Magnetic moments of MnCoSb (F-43m)

The starting structure is Materials Project mp-1221866.

VASP relaxed the atoms and the lattice in PBE, with PBE PAW potentials (Mn_pv, Co, Sb), a 520 eV cutoff, Gaussian smearing of 0.1 eV and 4×4×4 k-points along the computed cell's own vectors. The spins are collinear and spin–orbit coupling is left out, so no moment has an orbital part. An atom's moment is the part within a sphere round it, so the atoms' moments needn't add up to the cell's. In a test, such moments on V to Ni lay typically 0.2 to 0.4 μB from measured ordered moments. In a test, a search of spin orders like the one below ended with antiparallel spins for three in four known antiferromagnets, and with parallel ones for seven in eight ferromagnets.

Computing times, on virtual CPUs of a shared server
Method | k-points | Work | Runs | Total CPU time
PBE (VASP) | 4×4×4 | 1 cell of 24 atoms, relaxed | 4 | 3.2 h
A total includes any relaxation, mostly from another method's geometry, and further runs for band edges, spin states, other properties or references, whose cells and meshes can differ.

The PBE formation energy is against the pure elements, each relaxed by the same method, and has no fitted corrections. In a test on known compounds, such values lay typically 0.05 eV per atom from measured enthalpies, and over 0.18 in one case of ten. It doesn't show whether the crystal is stable against other compounds.

The crystal is cubic (F-43m). Its 24-atom cell in JSON:
{"lattice_angstrom": [[0.0, 5.8084, 5.8084], [5.8084, 0.0, 5.8084], [5.8084, 5.8084, 0.0]], "species": ["Mn", "Mn", "Mn", "Mn", "Mn", "Mn", "Mn", "Mn", "Co", "Co", "Co", "Co", "Co", "Co", "Co", "Co", "Sb", "Sb", "Sb", "Sb", "Sb", "Sb", "Sb", "Sb"], "fractional": [[0.3767, 0.3767, 0.3767], [0.3767, 0.3767, 0.8699], [0.3767, 0.8699, 0.3767], [0.8699, 0.3767, 0.3767], [0.8738, 0.8738, 0.8738], [0.8738, 0.8738, 0.3786], [0.8738, 0.3786, 0.8738], [0.3786, 0.8738, 0.8738], [0.25, 0.25, 0.25], [0.5, 0.5, 0.5], [0.0066, 0.0066, 0.4934], [0.4934, 0.4934, 0.0066], [0.0066, 0.4934, 0.0066], [0.4934, 0.0066, 0.4934], [0.0066, 0.4934, 0.4934], [0.4934, 0.0066, 0.0066], [0.116, 0.116, 0.116], [0.116, 0.116, 0.6519], [0.116, 0.6519, 0.116], [0.6519, 0.116, 0.116], [0.6256, 0.6256, 0.6256], [0.6256, 0.6256, 0.1232], [0.6256, 0.1232, 0.6256], [0.1232, 0.6256, 0.6256]]}

Spin moments in μB, in the same order of atoms:
PBE: 3.15 3.15 3.15 3.15 3.46 3.46 3.46 3.46 0.98 −0.06 0.20 0.20 0.20 0.20 0.20 0.20 −0.07 −0.07 −0.07 −0.07 −0.08 −0.08 −0.08 −0.08

Net spin moment of the 24-atom cell: PBE gives 28.43 μB
Formation energy: PBE gives −0.085 eV/atom
Volume: PBE gives 16.33 Å³ per atom

In PBE the state given has parallel spins, and no gap or one of under 0.1 eV. Its spins started with sizes of 4 μB on Mn and 2.5 μB on Co. The crystal was first relaxed from a start with parallel spins, and two other patterns of signs were then tried at that geometry. The first state is the one given. The nearest other had antiparallel spins that don't cancel, with a net moment of 21.19 μB for this cell, and lay 35 meV per atom of Co or Mn above it. An order that wasn't tried may lie lower. The relaxation kept the symmetry of the atoms and their starting spins. Any distortions of under 0.02 Å were then averaged out.